Relaxed structures: InGa3Se4

In InGa3Se4, every Se atom was replaced by S or Te. Each began in the structure of InGa3Se4, and the atoms and the lattice relaxed within its symmetry.

InGa3Te4 (P3m1), held on the lattice of InGa3Se4, relaxed in PBE+D3(BJ) (VASP):
{"group": "P3m1", "cell": {"a": 3.834, "c": 16.051}, "sites": [["Ga", "1a", 0, 0, 0.416], ["Ga", "1b", "1/3", "2/3", 0.0747], ["Ga", "1b", "1/3", "2/3", 0.9278], ["In", "1a", 0, 0, 0.573], ["Te", "1a", 0, 0, 0.1581], ["Te", "1a", 0, 0, 0.8445], ["Te", "1c", "2/3", "1/3", 0.3318], ["Te", "1c", "2/3", "1/3", 0.6743]]}
